Orthorhombic SnGeS4 from first principles

SnGeS4 was built from SnGeO4 (Cmmm; itself made from SnO2 by substitution) by replacing O by S.

Method
Structure relaxed by PBE in the program GPAW. Relaxed separately: the machine-learned potential MACE-MPA-0.

Computing times, on virtual CPUs of a shared server
Method | k-points | One run
PBE (GPAW) | 7×7×11 | 2.1 min on 4 CPUs
TPSS (VASP) | 7×7×11 | not given
MACE-MPA-0 | n/a | under 1 s on 1 CPU
One run is the wall time to compute the 6-atom cell from scratch, at fixed geometry with those k-points, plus any analysis of its bands, orbitals and charges, which differs between methods.

A machine-learned potential finds that this structure, once disturbed, distorts and gains at least 138 meV per atom. The density of states is a broadened average over interpolated bands, and can be 20% or more from the value at the Fermi level itself. The formation energy's elemental references include the S8 molecule.

Properties
Method | Formation energy (eV/atom) | Volume per atom (Å³) | Density of states at E_F (states/eV per atom)
PBE | −0.089 | 22.38 | 0.16
MACE-MPA-0 | −0.068 | 22.22 | n/a

It has no band gap in PBE, and the states at the Fermi level are mainly S p.

Stability
At 0 K, MACE-MPA-0 finds it unstable, with imaginary vibration at the zone centre (down to 69i cm⁻¹).

Structure
The crystal is orthorhombic (Cmmm). Its primitive cell in extended XYZ format, in Å:
6
Lattice="4.2757 -4.2814 0 4.2757 4.2814 0 0 0 3.6682" pbc="T T T"
S 1.711 0 1.834
S 6.841 0 1.834
S 4.276 -1.567 0
S 4.276 1.567 0
Ge 4.276 0 1.834
Sn 0 0 0